Relaxed structures: MgSnO2

In MgSnO2, every O atom was replaced by S or Se. Each began in the structure of MgSnO2, and the atoms and the lattice relaxed within its symmetry.

MgSnO2 (P4/nmm), unstable to distortion according to a learned potential, relaxed in r2SCAN+rVV10:
{"group": "P4/nmm", "origin": 2, "cell": {"a": 3.901, "c": 8.931}, "sites": [["Mg", "2c", 0.25, 0.25, 0.481], ["O", "2a", 0.25, 0.75, 0], ["O", "2b", 0.25, 0.75, 0.5], ["Sn", "2c", 0.25, 0.25, 0.1253]]}

MgSnO2 (P4/nmm), unstable to distortion according to a learned potential, relaxed in rVV10:
{"group": "P4/nmm", "origin": 2, "cell": {"a": 3.965, "c": 9.003}, "sites": [["Mg", "2c", 0.25, 0.25, 0.4851], ["O", "2a", 0.25, 0.75, 0], ["O", "2b", 0.25, 0.75, 0.5], ["Sn", "2c", 0.25, 0.25, 0.1271]]}

MgSnS2 (P4/nmm), unstable to distortion according to a learned potential, relaxed in rVV10:
{"group": "P4/nmm", "origin": 2, "cell": {"a": 4.961, "c": 8.707}, "sites": [["Mg", "2c", 0.25, 0.25, 0.4997], ["S", "2a", 0.25, 0.75, 0], ["S", "2b", 0.25, 0.75, 0.5], ["Sn", "2c", 0.25, 0.25, 0.1379]]}

MgSnSe2 (P4/nmm), unstable to distortion according to a learned potential, relaxed in r2SCAN+rVV10:
{"group": "P4/nmm", "origin": 2, "cell": {"a": 5.153, "c": 8.692}, "sites": [["Mg", "2c", 0.25, 0.25, 0.4934], ["Se", "2a", 0.25, 0.75, 0], ["Se", "2b", 0.25, 0.75, 0.5], ["Sn", "2c", 0.25, 0.25, 0.1382]]}

MgSnSe2 (P4/nmm), unstable to distortion according to a learned potential, relaxed in rVV10:
{"group": "P4/nmm", "origin": 2, "cell": {"a": 5.23, "c": 8.603}, "sites": [["Mg", "2c", 0.25, 0.25, 0.5197], ["Se", "2a", 0.25, 0.75, 0], ["Se", "2b", 0.25, 0.75, 0.5], ["Sn", "2c", 0.25, 0.25, 0.1464]]}
